Magnetic moments of SmFe2Co2B (Cmm2)

The starting structure is Materials Project mp-1219073.

Method
VASP relaxed the atoms and the lattice in PBE, with PBE PAW potentials (B, Fe_pv, Co, Sm_3), a 520 eV cutoff, Gaussian smearing of 0.1 eV and 6×6×4 k-points along the computed cell's own vectors. The spins are collinear and spin–orbit coupling is left out, so no moment has an orbital part. An atom's moment is the part within a sphere round it, so the atoms' moments needn't add up to the cell's. In a test, such moments on V to Ni lay typically 0.2 to 0.4 μB from measured ordered moments. In a test, a search of spin orders like the one below ended with antiparallel spins for three in four known antiferromagnets, and with parallel ones for seven in eight ferromagnets.

Computing times, on virtual CPUs of a shared server
Method | k-points | Work | Runs | Total CPU time
PBE (VASP) | 6×6×4 | 1 cell of 12 atoms, relaxed | 8 | 13 h
A total includes any relaxation, mostly from another method's geometry, and further runs for band edges, spin states, other properties or references, whose cells and meshes can differ.

The 4f electrons of Sm are frozen in the core, as in Sm³⁺, so no computed moment includes theirs. By Hund's rules the free ion has 0.71 μB, from spin and orbit together, and a crystal's field can lower that. The PBE formation energy is against the pure elements, each relaxed by the same method, and has no fitted corrections. In a test on known compounds, such values lay typically 0.05 eV per atom from measured enthalpies, and over 0.18 in one case of ten. It doesn't show whether the crystal is stable against other compounds.

Results
Net spin moment of the 12-atom cell, without the 4f electrons of Sm: PBE gives 11.17 μB
Formation energy: PBE gives −0.241 eV/atom
Volume: PBE gives 12.93 Å³ per atom

In PBE the state given has parallel spins, and no gap or one of under 0.1 eV. Its spins started with sizes of 3 μB on Fe and 2.5 μB on Co. The crystal was first relaxed from a start with parallel spins, and two other patterns of signs were then tried at that geometry. The first state is the one given. The nearest other had antiparallel spins that cancel, and lay 15 meV per atom of Co or Fe above it. An order that wasn't tried may lie lower. The relaxation kept the symmetry of the atoms and their starting spins. Any distortions of under 0.02 Å were then averaged out.

Structure
The crystal is orthorhombic (Cmm2). Its 12-atom cell in JSON:
{"lattice_angstrom": [[2.5447, -4.4478, 0.0], [2.5447, 4.4478, 0.0], [0.0, 0.0, 6.8555]], "species": ["B", "B", "Fe", "Fe", "Fe", "Fe", "Co", "Co", "Co", "Co", "Sm", "Sm"], "fractional": [[0.1644, 0.8356, 0.5029], [0.8356, 0.1644, 0.5029], [0.0, 0.5, 0.2882], [0.5, 0.0, 0.2882], [0.1684, 0.8316, 0.9966], [0.8316, 0.1684, 0.9966], [0.0, 0.0, 0.7115], [0.0, 0.5, 0.7095], [0.5, 0.0, 0.7095], [0.0, 0.0, 0.2874], [0.5, 0.5, 0.9996], [0.5, 0.5, 0.5072]]}

Spin moments in μB, without the 4f electrons of Sm, in the same order of atoms:
PBE: −0.07 −0.07 1.88 1.88 2.60 2.60 0.65 0.78 0.78 0.96 −0.18 −0.20